Relaxed structures: Ga7AlAs8

In Ga7AlAs8, one As atom in 16 (site 1 of 4) was replaced by C, Si or Ge. All runs used one cell of 32 atoms, in which the atoms and the lattice relaxed.

Ga7AlAs8 (Cmm2), relaxed in r2SCAN:
{"group": "Cmm2", "cell": {"a": 8.014, "b": 16.036, "c": 5.666}, "sites": [["Al", "2a", 0, 0, 0.5], ["As", "4c", 0.25, 0.25, 0.2503], ["As", "4d", 0.2499, 0, 0.25], ["As", "4e", 0, 0.1249, 0.7502], ["As", "4e", 0, 0.375, 0.7496], ["Ga", "2b", 0, 0.5, 0.4993], ["Ga", "4e", 0, 0.25, 0.5003], ["Ga", "8f", 0.2497, 0.3749, 0]]}

Ga7AlAs8 (Cmm2), relaxed in PBEsol:
{"group": "Cmm2", "cell": {"a": 8.003, "b": 16.016, "c": 5.658}, "sites": [["Al", "2a", 0, 0, 0.5], ["As", "4c", 0.25, 0.25, 0.2504], ["As", "4d", 0.2499, 0.5, 0.2497], ["As", "4e", 0, 0.1251, 0.7505], ["As", "4e", 0, 0.375, 0.7494], ["Ga", "2b", 0, 0.5, 0.4994], ["Ga", "4e", 0, 0.25, 0.5003], ["Ga", "8f", 0.2496, 0.3749, 0]]}

Ga7AlAs8 (Cmm2), relaxed in r2SCAN+rVV10:
{"group": "Cmm2", "cell": {"a": 7.986, "b": 15.981, "c": 5.647}, "sites": [["Al", "2a", 0, 0, 0.5], ["As", "4c", 0.25, 0.25, 0.2504], ["As", "4d", 0.25, 0, 0.2498], ["As", "4e", 0, 0.125, 0.7503], ["As", "4e", 0, 0.375, 0.7495], ["Ga", "2b", 0, 0.5, 0.4993], ["Ga", "4e", 0, 0.25, 0.5003], ["Ga", "8f", 0.2496, 0.3748, 0]]}

Ga7AlAs8 (Cmm2), relaxed in HSE06:
{"group": "Cmm2", "cell": {"a": 8.038, "b": 16.074, "c": 5.683}, "sites": [["Al", "2a", 0, 0, 0.5], ["As", "4c", 0.25, 0.25, 0.7498], ["As", "4d", 0.2497, 0, 0.7498], ["As", "4e", 0, 0.1249, 0.2502], ["As", "4e", 0, 0.375, 0.2502], ["Ga", "2b", 0, 0.5, 0.5005], ["Ga", "4e", 0, 0.25, 0.4998], ["Ga", "8f", 0.2499, 0.3749, 0]]}

C substituting for As (site 1 of 4) in Ga7AlAs8 (Cmm2), 1 in 16, relaxed in r2SCAN:
32
Lattice="3.9464 -7.9225 0 7.8861 -0.0034 5.607 -7.8861 0.0034 5.607" pbc="T T T"
As 2.049 -3.926 1.411
Ga 4.264 -3.964 2.58
Ga 0.047 -3.965 2.824
Al -0.009 -0.02 2.838
Ga -3.943 0.002 2.878
As 3.983 -5.892 4.142
As 7.854 -5.891 4.124
As 3.979 -2.035 4.124
As -0.056 -5.914 4.271
As -3.883 -2.006 4.271
As -0.062 -2.012 4.265
Ga 2 -5.963 5.576
Ga 5.928 -5.963 5.61
Ga 9.833 -5.878 5.565
Ga -5.94 -1.956 5.576
Ga 1.999 -2.048 5.565
Ga 5.904 -1.963 5.61
Ga -1.975 -5.622 5.854
Ga -1.965 -2.297 5.854
As -1.992 -7.854 6.982
As 9.838 -7.878 7.003
C -1.97 -3.96 7.01
As 1.897 -3.997 7.018
As 5.916 -3.963 7.016
As -1.948 -0.065 6.982
As 1.995 -0.048 7.003
Ga -0.317 -3.958 8.187
Al 3.956 -7.903 8.445
Ga 3.899 -3.958 8.431
Ga -3.943 0.002 8.397
As -0.037 -2.031 9.749
As 4.009 -5.911 9.872

C substituting for As (site 1 of 4) in Ga7AlAs8 (Cmm2), 1 in 16, relaxed in PBEsol:
32
Lattice="3.94 -7.9112 0 7.8696 -0.0053 5.5986 -7.8696 0.0053 5.5986" pbc="T T T"
As 2.05 -3.916 1.413
Ga 4.26 -3.96 2.573
Ga 0.048 -3.959 2.82
Al -0.009 -0.02 2.835
Ga -3.935 0.003 2.877
As 3.977 -5.877 4.134
As 7.838 -5.879 4.113
As 3.972 -2.037 4.113
As -0.063 -5.904 4.268
As -3.867 -2.002 4.268
As -0.07 -2.01 4.264
Ga 1.997 -5.955 5.564
Ga 5.918 -5.958 5.603
Ga 9.813 -5.864 5.552
Ga 1.996 -2.052 5.552
Ga -5.926 -1.951 5.564
Ga 5.891 -1.958 5.603
Ga -1.968 -5.608 5.852
Ga -1.961 -2.298 5.852
As 9.816 -7.86 6.989
As -1.985 -7.838 6.966
C -1.965 -3.953 7.001
As 1.89 -3.995 7.011
As 5.905 -3.958 7.006
As -1.944 -0.068 6.966
As 1.993 -0.056 6.989
Ga -0.32 -3.951 8.171
Al 3.949 -7.891 8.434
Ga 3.892 -3.953 8.419
Ga -3.935 0.003 8.384
As -0.037 -2.035 9.732
As 4.01 -5.901 9.863

C substituting for As (site 1 of 4) in Ga7AlAs8 (Cmm2), 1 in 16, relaxed in r2SCAN+rVV10:
32
Lattice="3.9328 -7.8962 0 7.8579 -0.0038 5.5884 -7.8579 0.0038 5.5884" pbc="T T T"
As 2.043 -3.911 1.408
Ga 4.249 -3.951 2.571
Ga 0.047 -3.952 2.815
Al -0.01 -0.02 2.829
Ga -3.929 0.002 2.869
As 3.969 -5.869 4.128
As 7.826 -5.87 4.109
As 3.964 -2.03 4.109
As -0.059 -5.894 4.258
As -3.867 -1.998 4.258
As -0.065 -2.005 4.252
Ga 9.798 -5.856 5.545
Ga 1.993 -2.044 5.545
Ga 1.993 -5.943 5.556
Ga 5.908 -5.944 5.592
Ga 5.883 -1.956 5.592
Ga -5.918 -1.949 5.556
Ga -1.967 -5.603 5.835
Ga -1.958 -2.29 5.835
As -1.984 -7.827 6.957
As 9.802 -7.849 6.978
As 1.889 -3.985 6.996
C -1.963 -3.946 6.987
As 5.895 -3.95 6.993
As -1.941 -0.066 6.957
As 1.989 -0.051 6.978
Ga -0.316 -3.945 8.16
Al 3.943 -7.877 8.417
Ga 3.886 -3.944 8.403
Ga -3.929 0.002 8.368
As -0.036 -2.027 9.716
As 3.997 -5.891 9.841

C substituting for As (site 1 of 4) in Ga7AlAs8 (Cmm2), 1 in 16, relaxed in HSE06:
32
Lattice="3.9473 -7.9098 0 7.9262 0.0157 5.6274 -7.9262 -0.0157 5.6274" pbc="T T T"
As 1.945 -7.868 1.408
As 2.053 -3.921 1.422
Ga 4.279 -3.951 2.58
Ga 0.037 -3.962 2.828
Al -0.01 -0.02 2.845
Ga -3.963 -0.008 2.884
As 7.88 -5.867 4.146
As 3.993 -2.027 4.146
As 3.991 -5.878 4.158
As -0.071 -5.911 4.293
As -3.908 -2.015 4.293
As -0.067 -2.01 4.286
Ga 1.997 -5.952 5.588
Ga 5.943 -5.947 5.625
Ga 9.871 -5.854 5.581
Ga -5.976 -1.974 5.588
Ga 2.003 -2.04 5.581
Ga 5.93 -1.947 5.625
Ga -1.998 -5.623 5.873
Ga -1.981 -2.303 5.873
As -2.023 -7.86 7.013
C -1.989 -3.963 7.039
As 1.894 -3.989 7.05
As 5.937 -3.947 7.047
As -1.956 -0.066 7.013
As 2.003 -0.042 7.035
Ga -0.332 -3.958 8.207
Ga -3.963 -0.008 8.424
Al 3.958 -7.89 8.472
Ga 3.91 -3.948 8.455
As -0.043 -2.031 9.785
As 4.015 -5.9 9.913

Si substituting for As (site 1 of 4) in Ga7AlAs8 (Cmm2), 1 in 16, relaxed in r2SCAN:
32
Lattice="4.0008 -8.0242 0 7.9811 -0.0103 5.6763 -7.9811 0.0103 5.6763" pbc="T T T"
As 2.01 -4.017 1.427
As -1.988 -0.001 1.414
Al 4.013 -8.019 2.838
Ga 4.055 -4.011 2.818
Ga 3.991 -0.005 2.84
Ga 0.007 -4.007 2.853
As 0 -6.023 4.248
As -3.98 -1.991 4.248
As 3.991 -6.011 4.254
As 7.997 -6.017 4.252
As -0.006 -1.998 4.255
As 3.985 -2.018 4.252
Ga -1.981 -5.956 5.72
Ga 1.993 -6.006 5.683
Ga 5.994 -6.021 5.672
Ga 9.992 -6.025 5.681
Ga -1.999 -2.058 5.72
Ga -5.973 -2.008 5.683
Ga 1.99 -2.01 5.681
Ga 5.987 -2.013 5.672
As 5.989 -8.024 7.091
Si -1.99 -4.007 7.086
As 1.99 -4.007 7.103
As 5.991 -4.017 7.091
As -5.98 0.007 7.079
As -2.001 0.003 7.079
Ga -0.055 -4.013 8.495
Ga 3.993 -4.017 8.53
Al -0.012 -0.006 8.514
Ga 3.991 -0.005 8.503
As 4.007 -6.027 9.932
As 0.01 -2.013 9.93

Si substituting for As (site 1 of 4) in Ga7AlAs8 (Cmm2), 1 in 16, relaxed in PBEsol:
32
Lattice="3.9945 -8.0146 0 7.9666 -0.0112 5.6686 -7.9666 0.0112 5.6686" pbc="T T T"
As 2.008 -4.013 1.427
Al 4.008 -8.008 2.834
Ga 0.007 -4.002 2.849
Ga 4.049 -4.007 2.814
Ga 3.983 -0.006 2.838
As -0.001 -6.015 4.242
As 3.983 -6.001 4.249
As 7.985 -6.009 4.245
As -3.971 -1.988 4.242
As 3.976 -2.017 4.245
As -0.008 -1.996 4.252
Ga 1.988 -5.997 5.676
Ga 5.985 -6.014 5.664
Ga 9.974 -6.018 5.675
Ga -1.976 -5.948 5.712
Ga -1.996 -2.055 5.712
Ga -5.96 -2.007 5.676
Ga 1.987 -2.008 5.675
Ga 5.976 -2.012 5.664
As 5.979 -8.013 7.079
Si -1.986 -4.002 7.076
As 1.986 -4.002 7.096
As 5.981 -4.013 7.081
As -5.965 0.009 7.065
As -2.001 0.002 7.065
As 5.982 -0.012 7.079
Ga -0.055 -4.008 8.482
Ga 3.987 -4.013 8.518
Al -0.014 -0.006 8.503
Ga 3.983 -0.006 8.491
As 4.002 -6.018 9.92
As 0.012 -2.014 9.918

Si substituting for As (site 1 of 4) in Ga7AlAs8 (Cmm2), 1 in 16, relaxed in r2SCAN+rVV10:
32
Lattice="3.9868 -7.9976 0 7.9525 -0.0106 5.6572 -7.9525 0.0106 5.6572" pbc="T T T"
As 2.003 -4.004 1.423
Al 3.999 -7.991 2.828
Ga 0.007 -3.994 2.844
Ga 4.04 -3.998 2.81
Ga 3.976 -0.005 2.83
As 0 -6.003 4.233
As 3.976 -5.99 4.241
As 7.97 -5.997 4.237
As -3.966 -1.984 4.233
As -0.006 -1.991 4.242
As 3.97 -2.011 4.237
Ga 1.985 -5.985 5.664
Ga 5.974 -6.001 5.653
Ga 9.956 -6.005 5.663
Ga -1.973 -5.937 5.7
Ga -5.95 -2.002 5.664
Ga -1.993 -2.05 5.7
Ga 1.983 -2.003 5.663
Ga 5.966 -2.008 5.653
As 5.968 -7.997 7.066
Si -1.983 -3.993 7.062
As 1.984 -3.993 7.08
As 5.97 -4.004 7.067
As -5.957 0.007 7.053
As -1.995 0.003 7.053
As 5.971 -0.012 7.066
Ga -0.054 -3.999 8.467
Ga 3.98 -4.004 8.501
Al -0.012 -0.006 8.486
Ga 3.976 -0.005 8.473
As 3.993 -6.006 9.899
As 0.011 -2.008 9.898

Si substituting for As (site 1 of 4) in Ga7AlAs8 (Cmm2), 1 in 16, relaxed in HSE06:
32
Lattice="4.0081 -8.015 0 8.0369 0.0103 5.6892 -8.0369 -0.0103 5.6892" pbc="T T T"
As 2.01 -4.011 1.435
As -2.002 -0.004 1.425
Al 4.019 -8.008 2.842
Ga -0.004 -4.009 2.85
Ga 4.068 -4.006 2.812
Ga 4.018 0.005 2.845
As -0.016 -6.021 4.267
As 4.001 -6.004 4.269
As 8.035 -5.996 4.267
As -4.013 -2.004 4.267
As -0.009 -1.997 4.267
As 4.01 -2.008 4.267
Ga -2.018 -5.965 5.723
Ga 1.992 -6.005 5.692
Ga 6.019 -6.007 5.68
Ga 10.043 -5.998 5.687
Ga -2.011 -2.06 5.723
Ga -6.021 -2.02 5.692
Ga 2.002 -2.007 5.687
Ga 6.026 -1.998 5.68
As -2.015 -8.02 7.104
As 6.01 -8.011 7.114
Si -2.014 -4.013 7.112
As 1.999 -4.004 7.125
As 6.022 -4.002 7.113
As -2.014 -0.005 7.104
Ga -0.06 -4.009 8.501
Ga 4.012 -4.006 8.539
Al -0.011 -0.007 8.531
Ga 4.018 0.005 8.522
As 4.017 -6.018 9.956
As 0.007 -2.011 9.959

Ge substituting for As (site 1 of 4) in Ga7AlAs8 (Cmm2), 1 in 16, relaxed in r2SCAN:
32
Lattice="4.0048 -8.0322 0 7.9894 -0.0102 5.6823 -7.9894 0.0102 5.6823" pbc="T T T"
As 2.009 -4.024 1.427
As -1.987 -0.005 1.417
Al 4.018 -8.026 2.839
Ga 4.037 -4.015 2.84
Ga 3.995 -0.005 2.843
Ga 0.005 -4.011 2.854
As 0.006 -6.031 4.246
As -3.99 -1.991 4.246
As 3.992 -6.021 4.263
As 8.008 -6.027 4.263
As -0.001 -1.998 4.255
As 3.986 -2.015 4.263
Ga -1.982 -5.986 5.706
Ga 1.992 -6.01 5.692
Ga 6 -6.026 5.678
Ga 10.004 -6.036 5.691
Ga -5.977 -2.012 5.692
Ga -2.003 -2.036 5.706
Ga 1.99 -2.006 5.691
Ga 5.995 -2.017 5.678
As 1.999 -8.025 7.088
As 5.992 -8.028 7.099
Ge -1.992 -4.011 7.091
As 1.996 -4.008 7.109
As 5.997 -4.021 7.098
As -5.984 0.003 7.088
Ga -0.032 -4.017 8.523
Ga 4 -4.021 8.537
Al -0.013 -0.007 8.521
Ga 3.995 -0.005 8.506
As 4.006 -6.034 9.937
As 0.013 -2.011 9.946

Ge substituting for As (site 1 of 4) in Ga7AlAs8 (Cmm2), 1 in 16, relaxed in PBEsol:
32
Lattice="3.9988 -8.0232 0 7.9757 -0.0109 5.675 -7.9757 0.0109 5.675" pbc="T T T"
As 2.007 -4.021 1.427
Al 4.015 -8.016 2.835
Ga 4.03 -4.011 2.837
Ga 3.988 -0.005 2.843
Ga 0.005 -4.006 2.851
As 0.005 -6.024 4.24
As -3.982 -1.989 4.24
As 3.984 -6.012 4.259
As 7.996 -6.02 4.257
As -0.002 -1.996 4.252
As 3.978 -2.014 4.257
Ga -1.977 -5.98 5.698
Ga 1.988 -6.001 5.686
Ga 5.99 -6.018 5.67
Ga 9.988 -6.031 5.685
Ga -5.965 -2.011 5.686
Ga -2 -2.033 5.698
Ga 1.987 -2.003 5.685
Ga 5.984 -2.016 5.67
As 1.993 -8.016 7.075
As 5.983 -8.017 7.088
Ge -1.988 -4.006 7.082
As 1.992 -4.003 7.102
As 5.987 -4.017 7.088
As -5.97 0.004 7.075
As 5.991 -0.017 7.088
Ga -0.031 -4.012 8.512
Ga 3.994 -4.017 8.526
Al -0.016 -0.007 8.51
Ga 3.988 -0.005 8.494
As 4 -6.027 9.927
As 0.015 -2.012 9.934

Ge substituting for As (site 1 of 4) in Ga7AlAs8 (Cmm2), 1 in 16, relaxed in r2SCAN+rVV10:
32
Lattice="3.9906 -8.005 0 7.9602 -0.0106 5.6628 -7.9602 0.0106 5.6628" pbc="T T T"
As 2.002 -4.011 1.423
As -1.981 -0.005 1.411
Al 4.005 -7.998 2.829
Ga 0.005 -3.997 2.845
Ga 4.023 -4.001 2.831
Ga 3.98 -0.005 2.834
As 0.006 -6.01 4.231
As 3.977 -5.999 4.25
As 7.98 -6.007 4.248
As -3.975 -1.984 4.231
As -0.001 -1.991 4.241
As 3.971 -2.008 4.248
Ga -1.973 -5.966 5.686
Ga 1.984 -5.989 5.673
Ga 5.979 -6.005 5.658
Ga 9.968 -6.016 5.672
Ga -5.954 -2.006 5.673
Ga -1.996 -2.029 5.686
Ga 1.983 -2 5.672
Ga 5.972 -2.011 5.658
As 1.991 -7.998 7.062
As 5.971 -8 7.073
Ge -1.985 -3.997 7.066
As 1.989 -3.994 7.086
As 5.975 -4.008 7.073
As -5.961 0.003 7.062
Ga -0.032 -4.004 8.494
Ga 3.986 -4.008 8.508
Al -0.014 -0.007 8.492
Ga 3.98 -0.005 8.475
As 3.992 -6.014 9.904
As 0.013 -2.006 9.913

Ge substituting for As (site 1 of 4) in Ga7AlAs8 (Cmm2), 1 in 16, relaxed in HSE06:
32
Lattice="4.0125 -8.0257 0 8.0466 0.0107 5.6943 -8.0466 -0.0107 5.6943" pbc="T T T"
As 2.006 -4.02 1.435
As -2.002 -0.008 1.426
Al 4.025 -8.017 2.842
Ga 4.046 -4.012 2.834
Ga 4.023 0.005 2.849
Ga -0.007 -4.015 2.851
As -0.011 -6.031 4.265
As 4.002 -6.017 4.279
As 8.046 -6.008 4.276
As -4.023 -2.006 4.265
As -0.003 -1.998 4.265
As 4.013 -2.007 4.276
Ga -2.021 -5.999 5.708
Ga 1.992 -6.012 5.701
Ga 6.026 -6.013 5.685
Ga 10.057 -6.011 5.695
Ga -6.026 -2.025 5.701
Ga -2.013 -2.038 5.708
Ga 2.002 -2.004 5.695
Ga 6.034 -2.002 5.685
As 1.994 -8.027 7.112
As 6.015 -8.018 7.12
Ge -2.017 -4.018 7.118
As 2.006 -4.006 7.129
As 6.03 -4.007 7.118
As -6.028 -0.009 7.112
Ga -0.034 -4.014 8.528
Ga 4.02 -4.011 8.545
Al -0.013 -0.008 8.536
Ga 4.023 0.005 8.525
As 4.016 -6.028 9.959
As 0.01 -2.009 9.973
